BaAuSn (Pnma)

BaAuSn was built from BaAuSn (P-6m2) by relaxing it anew from a structure of space group Pnma.

The geometry is from PBEsol (our DFT code, 420 eV cutoff) under symmetry constraints. Single-point runs followed with the hybrid HSE06 (our DFT code). Values from the machine-learned potential PET-OMat-S follow a separate relaxation.

Computing times, on virtual CPUs of a shared AMD EPYC server
Method | k-points | One run
PBEsol (our DFT code) | 4×6×4 | 1.7 min on 1 CPU
r2SCAN (GPAW) | 4×6×4 | not given
HSE06 (our DFT code) | 4×6×4 | 69 s on 8 CPUs
PET-OMat-S | n/a | under 1 s on 1 CPU
One run is the wall time to compute the 12-atom cell from scratch, at fixed geometry with those k-points, plus any analysis of its bands, orbitals and charges, which differs between methods.

HSE06 tends to make a metal's bands too wide and its moments too large, so a GGA is often nearer to measurement. The density of states is a broadened average over interpolated bands, and can be 20% or more from the value at the Fermi level itself.

Property | Method and value
Formation energy (eV/atom) | PBEsol gives −0.730, PET-OMat-S gives −0.687
Volume per atom (Å³) | PBEsol gives 27.52, PET-OMat-S gives 29.57
Bulk modulus (GPa) | PBEsol gives 51, PET-OMat-S gives 40
Density of states within 0.4 eV of E_F (states/eV per atom) | PBEsol gives 0.58, HSE06 gives 0.49
Shear modulus (GPa) | PBEsol gives 22, PET-OMat-S gives 15
Debye temperature from elasticity (K) | PBEsol gives 172, PET-OMat-S gives 142
Highest phonon at Γ (cm⁻¹) | PBEsol gives 140, PET-OMat-S gives 127

It has no band gap in PBEsol. It has none in HSE06 either.

At 0 K, PBEsol finds no imaginary vibration at the zone centre.

data_BaAuSn
_symmetry_space_group_name_H-M 'Pnma'
_symmetry_Int_Tables_number 62
_cell_length_a 8.259
_cell_length_b 4.979
_cell_length_c 8.031
_cell_angle_alpha 90
_cell_angle_beta 90
_cell_angle_gamma 90
loop_
_atom_site_label
_atom_site_fract_x
_atom_site_fract_y
_atom_site_fract_z
Sn1 0.1729 0.25 0.4125
Ba1 0.0128 0.25 0.8137
Au1 0.3155 0.25 0.0892